Relaxed structures: NaCd

In NaCd, every Cd atom was replaced by Mg, In or Hg. Each began in the structure of NaCd, and the atoms and the lattice relaxed within its symmetry.

NaMg (Pmmn), relaxed in PBEsol (VASP):
{"group": "Pmmn", "origin": 2, "cell": {"a": 3.263, "b": 5.361, "c": 6.207}, "sites": [["Mg", "2a", 0.25, 0.25, 0.574], ["Na", "2b", 0.25, 0.75, 0.9028]]}

NaIn (Pmmn), unstable to distortion according to a learned potential, relaxed in PBEsol (VASP):
{"group": "Pmmn", "origin": 2, "cell": {"a": 3.36, "b": 5.264, "c": 5.944}, "sites": [["In", "2a", 0.25, 0.25, 0.5949], ["Na", "2b", 0.25, 0.75, 0.9012]]}

NaIn (Pmmn), held on the lattice of NaCd, relaxed in PBEsol (VASP):
{"group": "Pmmn", "origin": 2, "cell": {"a": 3.138, "b": 5.157, "c": 5.955}, "sites": [["In", "2a", 0.25, 0.25, 0.6036], ["Na", "2b", 0.25, 0.75, 0.8961]]}
